Relaxed structures: Al4Zr2C5

The amount of Cd in Al4Zr2C5 was varied, by putting it in place of one Al atom (site 2 of 2) in cells of 33 and 11 atoms. In each cell the atoms and the lattice relaxed.

Al4Zr2C5 (R-3m), relaxed in LDA (CP2K):
{"group": "R-3m", "cell": {"a": 3.296, "c": 40.405}, "sites": [["Al", "6c", 0, 0, 0.3108], ["Al", "6c", 0, 0, 0.4113], ["C", "3b", 0, 0, 0.5], ["C", "6c", 0, 0, 0.2336], ["C", "6c", 0, 0, 0.3638], ["Zr", "6c", 0, 0, 0.1336]]}

Cd substituting for Al (site 2 of 2) in Al4Zr2C5 (R-3m), 8.33% Cd, relaxed in r2SCAN (VASP):
33
Lattice="5.0398 2.9098 -0.0001 -5.0397 2.9097 0.0002 -1.6802 0.9701 13.8033" pbc="T T T"
Al -1.68 0.97 0.974
Al -3.359 3.88 0.974
Al 0 3.88 0.974
C -3.347 1.947 1.291
C 0 1.925 1.291
C -1.693 4.857 1.292
Al -3.356 1.942 3.232
Al 0 1.935 3.232
Al -1.684 4.852 3.235
C -3.359 3.88 4.124
C -0.001 3.88 4.113
C 3.36 3.879 4.124
Zr -5.031 2.915 5.53
Zr -1.68 2.9 5.53
Zr 1.671 2.915 5.53
C -3.36 1.94 6.844
C 0 1.94 6.844
C -1.68 4.85 6.867
Zr -3.348 3.887 8.262
Zr -0.012 3.887 8.261
Zr 3.36 3.866 8.262
C -1.68 2.769 9.563
C -4.918 2.98 9.563
C 1.558 2.98 9.563
Al -3.36 1.94 10.545
Al 0 1.94 10.545
Cd -1.68 4.85 10.607
C -3.36 1.94 12.524
C 0 1.94 12.524
C -1.68 4.85 12.749
Al -5.035 2.913 12.929
Al -1.68 2.904 12.929
Al 1.674 2.913 12.928

Cd substituting for Al (site 2 of 2) in Al4Zr2C5 (R-3m), 8.33% Cd, relaxed in PBEsol (Quantum ESPRESSO):
33
Lattice="5.0209 2.8989 0 -5.0208 2.8987 0.0001 -1.6737 0.9663 13.73" pbc="T T T"
Al -1.674 0.966 0.979
Al -3.347 3.865 0.979
Al 0 3.865 0.976
C -3.336 1.939 1.292
C 0 1.92 1.291
C -1.685 4.838 1.292
Al -3.344 1.934 3.239
Al 0 1.929 3.239
Al -1.677 4.833 3.242
C -3.346 3.866 4.126
C -0.001 3.866 4.116
C 3.347 3.864 4.126
Zr -5.012 2.904 5.511
Zr -1.673 2.889 5.511
Zr 1.665 2.904 5.511
C -3.347 1.932 6.814
C 0 1.933 6.813
C -1.674 4.831 6.837
Zr -3.334 3.873 8.207
Zr -0.013 3.873 8.206
Zr 3.347 3.85 8.207
C -1.674 2.769 9.497
C -4.909 2.964 9.497
C 1.562 2.964 9.498
Al -3.348 1.932 10.467
Al 0 1.933 10.467
Cd -1.673 4.831 10.525
C -3.347 1.933 12.447
C 0 1.933 12.447
C -1.674 4.832 12.66
Al -5.015 2.903 12.841
Al -1.674 2.892 12.841
Al 1.667 2.903 12.841

Cd substituting for Al (site 2 of 2) in Al4Zr2C5 (R-3m), 8.33% Cd, relaxed in LDA (CP2K):
33
Lattice="4.9713 2.8703 0 -4.9712 2.8701 0.0001 -1.6572 0.9568 13.5924" pbc="T T T"
Al -1.657 0.956 0.962
Al -3.314 3.827 0.962
Al 0 3.827 0.964
C -3.302 1.92 1.276
C 0 1.9 1.276
C -1.669 4.791 1.277
Al -3.31 1.916 3.199
Al 0 1.909 3.199
Al -1.661 4.786 3.202
C -3.313 3.828 4.077
C -0.001 3.828 4.067
C 3.314 3.826 4.077
Zr -4.963 2.875 5.448
Zr -1.657 2.86 5.448
Zr 1.649 2.875 5.448
C -3.314 1.913 6.745
C 0 1.913 6.745
C -1.657 4.784 6.766
Zr -3.301 3.834 8.127
Zr -0.013 3.834 8.126
Zr 3.314 3.812 8.127
C -1.657 2.737 9.41
C -4.856 2.937 9.41
C 1.542 2.937 9.41
Al -3.314 1.913 10.371
Al 0 1.914 10.371
Cd -1.657 4.784 10.425
C -3.315 1.914 12.329
C 0 1.914 12.329
C -1.657 4.784 12.542
Al -4.966 2.873 12.719
Al -1.658 2.864 12.719
Al 1.651 2.874 12.719

Cd substituting for Al (site 2 of 2) in Al4Zr2C5 (R-3m), 25% Cd, relaxed in r2SCAN (VASP):
11
Lattice="-1.6923 2.9311 0 1.6923 2.9311 0 -1.6923 -0.977 -14.1978" pbc="T T T"
Al -1.692 2.931 -13.116
C -1.692 0.977 -12.784
Al -1.692 0.977 -10.838
C -1.692 2.931 -9.966
Zr 0 1.954 -8.541
C -1.692 0.977 -7.274
Zr -1.692 2.931 -5.793
C 0 1.954 -4.67
Cd 0 3.908 -3.29
C 0 3.908 -1.056
Al 0 1.954 -0.759

Cd substituting for Al (site 2 of 2) in Al4Zr2C5 (R-3m), 25% Cd, relaxed in PBEsol (Quantum ESPRESSO):
11
Lattice="-1.6856 2.9196 0 1.6856 2.9196 0 -1.6856 -0.9732 -14.0704" pbc="T T T"
Al -1.686 2.92 -13
C -1.686 0.973 -12.67
Al -1.686 0.973 -10.719
C -1.686 2.92 -9.847
Zr 0 1.946 -8.449
C -1.686 0.973 -7.188
Zr -1.686 2.92 -5.741
C 0 1.946 -4.621
Cd 0 3.893 -3.288
C 0 3.893 -1.08
Al 0 1.946 -0.786

Cd substituting for Al (site 2 of 2) in Al4Zr2C5 (R-3m), 25% Cd, relaxed in LDA (CP2K):
11
Lattice="-1.6688 2.8904 0 1.6688 2.8904 0 -1.6688 -0.9635 -13.9523" pbc="T T T"
Al -1.669 2.89 -12.894
C -1.669 0.963 -12.561
Al -1.669 0.963 -10.635
C -1.669 2.89 -9.77
Zr 0 1.927 -8.389
C -1.669 0.963 -7.131
Zr -1.669 2.89 -5.697
C 0 1.927 -4.584
Cd 0 3.854 -3.249
C 0 3.854 -1.057
Al 0 1.927 -0.769
